Relaxed structures: BaIr4In6

The outermost plane of In on both faces of a (001) film of BaIr4In6 was replaced by Mg, Al or Ga. The film has 22 atoms in its cell. They relaxed, at the in-plane lattice that an earlier step gave it.

A (001) film of BaIr4In6, about 10 Å thick (on the ordered crystal's own axes), relaxed in PBEsol:
22
Lattice="6.9898 0 0 0 6.9898 0 0 0 22.0964" pbc="T T F"
In 5.942 1.048 6.619
In 1.048 5.942 6.619
Ba 3.495 3.495 7.725
Ir 1.363 1.363 8.001
Ir 5.627 5.627 8.001
In 3.495 0 8.788
In 0 3.495 8.788
Ir 5.942 1.048 9.368
Ir 1.048 5.942 9.368
In 1.237 1.237 10.811
In 5.753 5.753 10.811
In 4.732 2.258 11.286
In 2.258 4.732 11.286
Ir 2.447 2.447 12.728
Ir 4.543 4.543 12.728
In 3.495 0 13.309
In 0 3.495 13.309
Ir 4.858 2.132 14.095
Ir 2.132 4.858 14.095
Ba 0 0 14.372
In 2.447 2.447 15.478
In 4.543 4.543 15.478

A (001) film of BaIr4In6, about 10 Å thick (on the ordered crystal's own axes), relaxed in r2SCAN:
22
Lattice="6.9898 0 0 0 6.9898 0 0 0 22.0964" pbc="T T F"
In 5.939 1.051 6.572
In 1.051 5.939 6.572
Ba 3.495 3.495 7.581
Ir 1.345 1.345 7.956
Ir 5.645 5.645 7.956
In 3.495 0 8.764
In 0 3.495 8.764
Ir 5.924 1.066 9.362
Ir 1.066 5.924 9.362
In 1.231 1.231 10.797
In 5.759 5.759 10.797
In 4.726 2.264 11.299
In 2.264 4.726 11.299
Ir 2.429 2.429 12.734
Ir 4.561 4.561 12.734
In 3.495 0 13.332
In 0 3.495 13.332
Ir 4.84 2.15 14.14
Ir 2.15 4.84 14.14
Ba 0 0 14.516
In 2.444 2.444 15.525
In 4.546 4.546 15.525

A (001) film of BaIr4In6, about 10 Å thick (on the ordered crystal's own axes), with Mg for the outermost In, relaxed in PBEsol:
22
Lattice="6.9898 0 0 0 6.9898 0 0 0 21.8572" pbc="T T F"
Mg 5.974 1.016 6.587
Mg 1.016 5.974 6.587
Ir 1.307 1.307 7.82
Ir 5.683 5.683 7.82
Ba 3.495 3.495 7.904
In 3.495 0 8.55
In 0 3.495 8.55
Ir 5.945 1.045 9.234
Ir 1.045 5.945 9.234
In 1.292 1.292 10.635
In 5.697 5.697 10.635
In 4.787 2.203 11.223
In 2.203 4.787 11.223
Ir 2.45 2.45 12.623
Ir 4.54 4.54 12.623
In 3.495 0 13.307
In 0 3.495 13.307
Ba 0 0 13.954
Ir 4.802 2.188 14.038
Ir 2.188 4.802 14.038
Mg 2.479 2.479 15.27
Mg 4.511 4.511 15.27

A (001) film of BaIr4In6, about 10 Å thick (on the ordered crystal's own axes), with Mg for the outermost In, relaxed in r2SCAN:
22
Lattice="6.9898 0 0 0 6.9898 0 0 0 21.8572" pbc="T T F"
Mg 5.984 1.006 6.56
Mg 1.006 5.984 6.56
Ir 1.293 1.293 7.785
Ba 3.495 3.495 7.797
Ir 5.697 5.697 7.785
In 3.495 0 8.519
In 0 3.495 8.519
Ir 5.92 1.07 9.224
Ir 1.07 5.92 9.224
In 1.277 1.277 10.627
In 5.713 5.713 10.627
In 4.772 2.218 11.23
In 2.218 4.772 11.23
Ir 2.425 2.425 12.633
Ir 4.565 4.565 12.633
In 3.495 0 13.338
In 0 3.495 13.338
Ba 0 0 14.06
Ir 4.788 2.202 14.072
Ir 2.202 4.788 14.072
Mg 2.489 2.489 15.297
Mg 4.501 4.501 15.297

A (001) film of BaIr4In6, about 10 Å thick (on the ordered crystal's own axes), with Al for the outermost In, relaxed in PBEsol:
22
Lattice="6.9898 0 0 0 6.9898 0 0 0 21.8572" pbc="T T F"
Al 6.057 0.933 6.815
Al 0.933 6.057 6.815
Ba 3.495 3.495 7.646
Ir 1.307 1.307 7.783
Ir 5.682 5.682 7.783
In 3.495 0 8.605
In 0 3.495 8.605
Ir 5.877 1.113 9.246
Ir 1.113 5.877 9.246
In 1.206 1.206 10.647
In 5.783 5.783 10.647
In 4.701 2.288 11.21
In 2.288 4.701 11.21
Ir 2.382 2.382 12.611
Ir 4.608 4.608 12.611
In 3.495 0 13.252
In 0 3.495 13.252
Ir 4.802 2.188 14.074
Ir 2.188 4.802 14.074
Ba 0 0 14.211
Al 2.562 2.562 15.043
Al 4.428 4.428 15.043

A (001) film of BaIr4In6, about 10 Å thick (on the ordered crystal's own axes), with Al for the outermost In, relaxed in r2SCAN:
22
Lattice="6.9898 0 0 0 6.9898 0 0 0 21.8572" pbc="T T F"
Al 6.063 0.927 6.802
Al 0.927 6.063 6.802
Ba 3.495 3.495 7.505
Ir 1.3 1.3 7.752
Ir 5.69 5.69 7.752
In 3.495 0 8.58
In 0 3.495 8.58
Ir 5.845 1.145 9.235
Ir 1.145 5.845 9.235
In 1.19 1.19 10.634
In 5.8 5.8 10.634
In 4.685 2.305 11.223
In 2.305 4.685 11.223
Ir 2.35 2.35 12.622
Ir 4.639 4.639 12.622
In 3.495 0 13.277
In 0 3.495 13.277
Ir 4.795 2.195 14.105
Ir 2.195 4.795 14.105
Ba 0 0 14.352
Al 2.568 2.568 15.055
Al 4.422 4.422 15.055

A (001) film of BaIr4In6, about 10 Å thick (on the ordered crystal's own axes), with Ga for the outermost In, relaxed in PBEsol:
22
Lattice="6.9898 0 0 0 6.9898 0 0 0 21.8572" pbc="T T F"
Ga 6.048 0.941 6.77
Ga 0.941 6.048 6.77
Ba 3.495 3.495 7.597
Ir 1.329 1.329 7.813
Ir 5.66 5.66 7.813
In 3.495 0 8.651
In 0 3.495 8.651
Ir 5.895 1.095 9.252
Ir 1.095 5.895 9.252
In 1.208 1.208 10.666
In 5.781 5.781 10.666
In 4.703 2.287 11.191
In 2.287 4.703 11.191
Ir 2.4 2.4 12.606
Ir 4.59 4.59 12.606
In 3.495 0 13.206
In 0 3.495 13.206
Ir 4.824 2.166 14.044
Ir 2.166 4.824 14.044
Ba 0 0 14.261
Ga 2.554 2.554 15.087
Ga 4.436 4.436 15.087

A (001) film of BaIr4In6, about 10 Å thick (on the ordered crystal's own axes), with Ga for the outermost In, relaxed in r2SCAN:
22
Lattice="6.9898 0 0 0 6.9898 0 0 0 21.8572" pbc="T T F"
Ga 6.047 0.943 6.75
Ga 0.943 6.047 6.75
Ba 3.495 3.495 7.441
Ir 1.322 1.322 7.776
Ir 5.668 5.668 7.776
In 3.495 0 8.629
In 0 3.495 8.629
Ir 5.875 1.115 9.244
Ir 1.115 5.875 9.244
In 1.198 1.198 10.655
In 5.792 5.792 10.655
In 4.693 2.297 11.202
In 2.297 4.693 11.202
Ir 2.38 2.38 12.614
Ir 4.61 4.61 12.614
In 3.495 0 13.228
In 0 3.495 13.228
Ir 4.816 2.173 14.081
Ir 2.173 4.816 14.081
Ba 0 0 14.416
Ga 2.552 2.552 15.107
Ga 4.438 4.438 15.107
